Hexagonal Zr4GaC2S from first principles

Zr4GaC2S was derived from Zr4GaN2S (P-6m2) by replacing N by C.

Method
The geometry is from r2SCAN (our DFT code, 500 eV cutoff) under symmetry constraints. Values from PBEsol (our DFT code) and the machine-learned potential SevenNet-0 follow a separate relaxation.

Computing times, on virtual CPUs of a shared AMD EPYC server
Method | k-points | One run
r2SCAN (our DFT code) | 12×12×3 | 41 s on 1 CPU
PBEsol (our DFT code) | 12×12×3 | 20 s on 1 CPU
revTPSS (VASP) | 12×12×3 | not given
HSE06 (our DFT code) | 10×10×3 | 50 s on 4 CPUs
SevenNet-0 | n/a | under 1 s on 1 CPU
One run is the wall time to compute the 8-atom cell from scratch, at fixed geometry with those k-points, plus any analysis of its bands, orbitals and charges, which differs between methods.

The formation energy's elemental references include diamond-cubic C and the S8 molecule. The resistivity is only the part that phonons cause in a perfect, ordered crystal, by the Boltzmann equation with harmonic phonons and no thermal expansion. In tests, half of 74 compounds measured 1.1 to 2 times r2SCAN's value, or 1.2 to 2.1 times PBEsol's, in part from their defects. A quarter measured more, carbides often several times as much, and a few about a third less than was computed. The mean over directions is the inverse of the mean conductivity, and is near a polycrystal's value.

Properties
Property | r2SCAN | PBEsol | SevenNet-0
Formation energy (eV/atom) | −1.233 | −1.157 | −1.048
Volume per atom (Å³) | 16.27 | 15.81 | 16.55
Resistivity from phonons at 300 K (mean over directions), in μΩ cm | 26.2 | 25.4 | n/a
Bulk modulus (GPa) | n/a | 154 | 133

It has no band gap in r2SCAN, and the states at the Fermi level are mainly Zr d. It has none in HSE06 either.

Stability
At 0 K, r2SCAN finds no imaginary vibration in a supercell of 400 atoms.

Structure
The crystal is hexagonal (P-6m2). Its primitive cell in extended XYZ format, in Å:
8
Lattice="3.382 0 0 -1.691 2.9289 0 0 0 13.1426" pbc="T T T"
C 1.691 0.976 3.491
C 1.691 0.976 9.652
S 0 1.953 6.571
Ga 0 0 0
Zr 0 0 4.739
Zr 0 0 8.404
Zr 0 1.953 2.25
Zr 0 1.953 10.893